Relaxed structures: Cu2SO3

Biaxial strain was applied to Cu2SO3 in the (010) plane. Positive strain is tensile. The atoms and the rest of the lattice relaxed, so that the only stress is the imposed one.

Cu2SO3 (P21/c), -1.6% biaxial strain in the (010) plane, relaxed in r2SCAN (VASP):
{"group": "P2_1/c", "cell": {"a": 4.173, "b": 7.391, "c": 9.327, "beta": 110.6}, "sites": [["Cu", "4e", 0.0791, 0.5309, 0.6986], ["Cu", "4e", 0.377, 0.6024, 0.0674], ["O", "4e", 0.1335, 0.1178, 0.6229], ["O", "4e", 0.3322, 0.1876, 0.9645], ["O", "4e", 0.3332, 0.7207, 0.2663], ["S", "4e", 0.3021, 0.197, 0.1227]]}

Cu2SO3 (P21/c), -1.6% biaxial strain in the (010) plane, relaxed in PBEsol (VASP):
{"group": "P2_1/c", "cell": {"a": 4.163, "b": 7.366, "c": 9.262, "beta": 111.08}, "sites": [["Cu", "4e", 0.082, 0.5319, 0.7012], ["Cu", "4e", 0.378, 0.6033, 0.0671], ["O", "4e", 0.1296, 0.116, 0.6219], ["O", "4e", 0.3301, 0.1865, 0.9628], ["O", "4e", 0.3307, 0.721, 0.2638], ["S", "4e", 0.2987, 0.1958, 0.1229]]}

Cu2SO3 (P21/c), -0.8% biaxial strain in the (010) plane, relaxed in r2SCAN (VASP):
{"group": "P2_1/c", "cell": {"a": 4.207, "b": 7.336, "c": 9.403, "beta": 110.6}, "sites": [["Cu", "4e", 0.079, 0.531, 0.699], ["Cu", "4e", 0.3785, 0.6037, 0.0678], ["O", "4e", 0.1332, 0.1163, 0.6234], ["O", "4e", 0.3298, 0.1886, 0.9652], ["O", "4e", 0.3367, 0.7207, 0.2676], ["S", "4e", 0.301, 0.1975, 0.1226]]}

Cu2SO3 (P21/c), -0.8% biaxial strain in the (010) plane, relaxed in PBEsol (VASP):
{"group": "P2_1/c", "cell": {"a": 4.197, "b": 7.313, "c": 9.337, "beta": 111.08}, "sites": [["Cu", "4e", 0.081, 0.5325, 0.7009], ["Cu", "4e", 0.3799, 0.6042, 0.0678], ["O", "4e", 0.1286, 0.1148, 0.6224], ["O", "4e", 0.3275, 0.1877, 0.9635], ["O", "4e", 0.335, 0.7208, 0.265], ["S", "4e", 0.2971, 0.1962, 0.1228]]}

Cu2SO3 (P21/c), +0.8% biaxial strain in the (010) plane, relaxed in r2SCAN (VASP):
{"group": "P2_1/c", "cell": {"a": 4.275, "b": 7.228, "c": 9.554, "beta": 110.6}, "sites": [["Cu", "4e", 0.0773, 0.5319, 0.6971], ["Cu", "4e", 0.3835, 0.6056, 0.0698], ["O", "4e", 0.1346, 0.1136, 0.6244], ["O", "4e", 0.3258, 0.1905, 0.966], ["O", "4e", 0.3419, 0.7206, 0.2709], ["S", "4e", 0.3003, 0.1985, 0.122]]}

Cu2SO3 (P21/c), +0.8% biaxial strain in the (010) plane, relaxed in PBEsol (VASP):
{"group": "P2_1/c", "cell": {"a": 4.264, "b": 7.198, "c": 9.488, "beta": 111.08}, "sites": [["Cu", "4e", 0.0799, 0.5345, 0.6994], ["Cu", "4e", 0.3843, 0.6058, 0.0695], ["O", "4e", 0.1291, 0.1122, 0.6235], ["O", "4e", 0.3239, 0.1897, 0.9645], ["O", "4e", 0.3413, 0.7203, 0.2679], ["S", "4e", 0.2956, 0.197, 0.1222]]}

Cu2SO3 (P21/c), +1.6% biaxial strain in the (010) plane, relaxed in r2SCAN (VASP):
{"group": "P2_1/c", "cell": {"a": 4.308, "b": 7.162, "c": 9.63, "beta": 110.6}, "sites": [["Cu", "4e", 0.0747, 0.5321, 0.6962], ["Cu", "4e", 0.3865, 0.6068, 0.071], ["O", "4e", 0.1374, 0.1119, 0.6246], ["O", "4e", 0.3245, 0.1908, 0.966], ["O", "4e", 0.3433, 0.7202, 0.273], ["S", "4e", 0.3008, 0.1988, 0.1215]]}

Cu2SO3 (P21/c), +1.6% biaxial strain in the (010) plane, relaxed in PBEsol (VASP):
{"group": "P2_1/c", "cell": {"a": 4.298, "b": 7.139, "c": 9.563, "beta": 111.08}, "sites": [["Cu", "4e", 0.0788, 0.5352, 0.6975], ["Cu", "4e", 0.3886, 0.6063, 0.0716], ["O", "4e", 0.132, 0.111, 0.6238], ["O", "4e", 0.3229, 0.1905, 0.9642], ["O", "4e", 0.3421, 0.7196, 0.2703], ["S", "4e", 0.2967, 0.1973, 0.1213]]}

Cu2SO3 (P21/c), +1.6% biaxial strain in the (010) plane, other dimensions held, relaxed in r2SCAN (VASP):
{"group": "P2_1/c", "cell": {"a": 4.308, "b": 7.282, "c": 9.63, "beta": 110.6}, "sites": [["Cu", "4e", 0.0802, 0.5321, 0.6972], ["Cu", "4e", 0.3853, 0.6049, 0.07], ["O", "4e", 0.1332, 0.1124, 0.6253], ["O", "4e", 0.3247, 0.193, 0.9683], ["O", "4e", 0.3479, 0.7229, 0.2695], ["S", "4e", 0.298, 0.2012, 0.1228]]}

Cu2SO3 (P21/c), +1.6% biaxial strain in the (010) plane, other dimensions held, relaxed in PBEsol (VASP):
{"group": "P2_1/c", "cell": {"a": 4.298, "b": 7.254, "c": 9.563, "beta": 111.08}, "sites": [["Cu", "4e", 0.084, 0.5344, 0.7005], ["Cu", "4e", 0.3856, 0.6057, 0.069], ["O", "4e", 0.1252, 0.1108, 0.6246], ["O", "4e", 0.3211, 0.1923, 0.9676], ["O", "4e", 0.3491, 0.7232, 0.2658], ["S", "4e", 0.2918, 0.1999, 0.1235]]}
